Ga2Al2Sb3As (Amm2)

This crystal was built from GaAlSb2 (P-4m2; itself made from AlSb by substitution) by replacing 25% of the Sb by As in an ordered pattern, then rearranging the Al and Ga atoms into a pattern of space group Amm2.

Method
The geometry is from PBE (VASP, 450 eV cutoff) under symmetry constraints. Single-point runs followed with the hybrid HSE06@PBE (GPAW). Values from the machine-learned potential PET-OMat-S follow a separate relaxation.

Computing times, on virtual CPUs of a shared server
Method | k-points | One run
PBE (VASP) | 4×4×3 | not given
HSE06@PBE (GPAW) | 2×2×2 | 3.4 min on 4 CPUs
PET-OMat-S | n/a | under 1 s on 1 CPU
One run is the wall time to compute the 16-atom cell from scratch, at fixed geometry with those k-points, plus any analysis of its bands, orbitals and charges, which differs between methods.

Structure
The crystal is orthorhombic (Amm2). Its primitive cell in POSCAR format:
Ga2Al2Sb3As
1.0
4.3168 -0.0016 -6.0859
-4.3168 0.0016 -6.0859
0.0032 8.6413 0
Al Ga As Sb
4 4 2 6
Direct
0.9943 0.9943 0.0141
0.9943 0.9943 0.4859
0.4917 0.019 0.75
0.019 0.4917 0.75
0.4964 0.4964 0.5115
0.4964 0.4964 0.9885
0.9915 0.5156 0.25
0.5156 0.9915 0.25
0.3756 0.3756 0.75
0.8743 0.8743 0.25
0.3749 0.3749 0.25
0.875 0.875 0.75
0.3741 0.8758 0.5002
0.8758 0.3741 0.9998
0.8758 0.3741 0.5002
0.3741 0.8758 0.9998

Al has 1 As at 2.51 and 3 Sb at 2.68 to 2.70 Å; Ga has 1 As at 2.53 and 3 Sb at 2.67 to 2.70 Å.

Properties
Method | Band gap (eV) | Formation energy (eV/atom) | Volume per atom (Å³) | Bulk modulus (GPa)
PBE | 0.25 | −0.210 | 28.38 | n/a
HSE06@PBE | 0.83 | n/a | n/a | n/a
PET-OMat-S | n/a | −0.197 | 28.42 | 50

The PBE gap is so narrow that the bands may be crossed or inverted.

Stability
At 0 K, PET-OMat-S finds no imaginary vibration at the zone centre.